Monoclinic Ba6Y2Cr4O15 from first principles

The starting structure is that of Sr6Y2Al4O15 (C2), with Al replaced by Cr, and Sr replaced by Ba.

Method
VASP relaxed the atoms and the lattice in PBE+U, with PBE PAW potentials (O, Cr_pv, Y_sv, Ba_sv_GW), a 520 eV cutoff, Gaussian smearing of 0.05 eV, U = 3.7 eV on Cr d and 4×4×3 k-points along the computed cell's own vectors. r2SCAN was run once at that geometry, with no U, from the same starting spins. Its potential for Cr has the 3p shell in the core. The spins are collinear and spin–orbit coupling is left out, so no moment has an orbital part. An atom's moment is the part within a sphere round it, so the atoms' moments needn't add up to the cell's. In a test, such moments on V to Ni lay typically 0.2 to 0.4 μB from measured ordered moments. In a test, a search of spin orders like the one below ended with antiparallel spins for three in four known antiferromagnets, and with parallel ones for seven in eight ferromagnets.

Computing times, on virtual CPUs of a shared server
Method | k-points | Work | Runs | Total CPU time
PBE+U (VASP) | 4×4×3 | 1 cell of 27 atoms, relaxed | 8 | 16 h
r2SCAN (VASP) | 4×4×3 | 1 cell of 27 atoms, fixed geometry | 1 | 7 h
A total includes any relaxation, mostly from another method's geometry, and further runs for band edges, spin states, other properties or references, whose cells and meshes can differ.

The atoms moved far, or the cell changed much in shape, as it relaxed. So its bonds may not be those of the starting structure. The PBE+U formation energy is against the pure elements, each relaxed by the same method but with no U on Cr. It includes the fitted corrections of Wang et al. (2021) that the Materials Project uses: −0.687 eV for each O and −1.999 eV for each Cr. In a test on known compounds, such values lay typically 0.05 eV per atom from measured enthalpies, and over 0.18 in one case of ten. It doesn't show whether the crystal is stable against other compounds.

Structure
The crystal is monoclinic (C2). Its 27-atom cell in fractional coordinates:
a, b, c = 9.224, 9.224, 8.457 Å; α, β, γ = 89.38°, 89.38°, 37.49°
O 0.8499 0.8401 0.0139
O 0.1599 0.1501 0.9861
O 0.5183 0.0059 0.2451
O 0.9941 0.4817 0.7549
O 0.9872 0.505 0.2447
O 0.495 0.0128 0.7553
O 0.3922 0.7728 0.2723
O 0.2272 0.6078 0.7277
O 0.8398 0.2581 0.2693
O 0.7419 0.1602 0.7307
O 0.2112 0.6223 0.2578
O 0.3777 0.7888 0.7422
O 0.836 0.8412 0.4811
O 0.1588 0.164 0.5189
O 0.5561 0.4439 0
Cr 0.86 0.7976 0.2487
Cr 0.2024 0.14 0.7513
Cr 0.5072 0.4997 0.2197
Cr 0.5003 0.4928 0.7803
Y 0.8493 0.8292 0.7475
Y 0.1708 0.1507 0.2525
Ba 0.6821 0.6723 0.5022
Ba 0.3277 0.3179 0.4978
Ba 0.6755 0.6762 0.998
Ba 0.3238 0.3245 0.002
Ba 0.0269 0.9731 0
Ba 0.058 0.942 0.5

Spin moments in μB, in the same order of atoms:
PBE+U: 0.00 0.00 −0.02 0.02 −0.02 0.02 0.02 −0.02 0.00 0.00 −0.02 0.02 −0.01 0.01 0.00 2.88 −2.88 −2.83 2.83 0.02 −0.02 0.00 0.00 0.00 0.00 0.00 0.00
r2SCAN: 0.01 −0.01 0.00 0.00 0.00 0.00 −0.01 0.01 −0.03 0.03 −0.04 0.04 0.01 −0.01 0.00 2.78 −2.78 −2.69 2.69 0.02 −0.02 0.00 0.00 0.00 0.00 0.00 0.00

Results
Net spin moment of the 27-atom cell: PBE+U gives 0.00 μB, r2SCAN gives 0.00 μB
Formation energy: PBE+U gives −2.898 eV/atom
Volume: PBE+U gives 16.21 Å³ per atom

In PBE+U the state given has antiparallel spins that cancel, and a gap at the computed k-points. Its spins started with sizes of 4 μB on Cr. The crystal was first relaxed from a start with parallel spins, and two other patterns of signs were then tried at that geometry. The lower lay 7 meV per atom of Cr below the first state, so it was relaxed in its turn and is the one given. The first had parallel spins, with a net moment of 12.00 μB for this cell. So small a difference leaves the true order open. The relaxation kept the symmetry of the atoms and their starting spins. Any distortions of under 0.02 Å were then averaged out.